Crystal record: BaRuZnP (P4/nmm)

The starting structure is a calculated one from the Alexandria database (agm005215419).

Structure relaxed by r2SCAN in our DFT code. Also run on that structure: the hybrid HSE06 (our DFT code). Relaxed separately: PBEsol (our DFT code) and the machine-learned potential PET-OMAD-S.

Computing times, on virtual CPUs of a shared AMD EPYC server
Method | k-points | One run
r2SCAN (our DFT code) | 10×10×4 | 2.2 min on 1 CPU
r2SCAN (VASP) | 10×10×4 | not given
PBEsol (our DFT code) | 10×10×4 | 64 s on 1 CPU
r2SCAN+SOC (our DFT code) | 10×10×4 | 3.6 min on 2 CPUs
HSE06 (our DFT code) | 10×10×4 | 4.2 min on 8 CPUs
PET-OMAD-S | n/a | under 1 s on 1 CPU
One run is the wall time to compute the 8-atom cell from scratch, at fixed geometry with those k-points, plus any analysis of its bands, orbitals and charges, which differs between methods.

The formation energy's elemental references include orthorhombic P. HSE06 tends to make a metal's bands too wide and its moments too large, so a GGA is often nearer to measurement. The density of states is a broadened average over interpolated bands, and can be 20% or more from the value at the Fermi level itself.

The crystal is tetragonal, P4/nmm (No. 129, origin choice 1), with a = 4.000 Å, c = 11.952 Å. Its sites are P 2c (0, 1/2, 0.0980); Zn 2b (0, 0, 1/2); Ru 2a (0, 0, 0); Ba 2c (1/2, 0, 0.2461).

At 0 K, PBEsol finds almost no stiffness against one strain.

Formation energy (eV/atom): r2SCAN gives −0.692, PBEsol gives −0.625, PET-OMAD-S gives −0.609
Volume per atom (Å³): r2SCAN gives 23.90, PBEsol gives 23.06, PET-OMAD-S gives 23.06
Bulk modulus (GPa): PET-OMAD-S gives 50
Density of states at E_F (states/eV per atom): r2SCAN gives 0.42, HSE06 gives 0.35, PBEsol gives 0.47
Highest phonon at Γ (cm⁻¹): PBEsol gives 381, PET-OMAD-S gives 380

It has no band gap in r2SCAN. It has none in HSE06 either.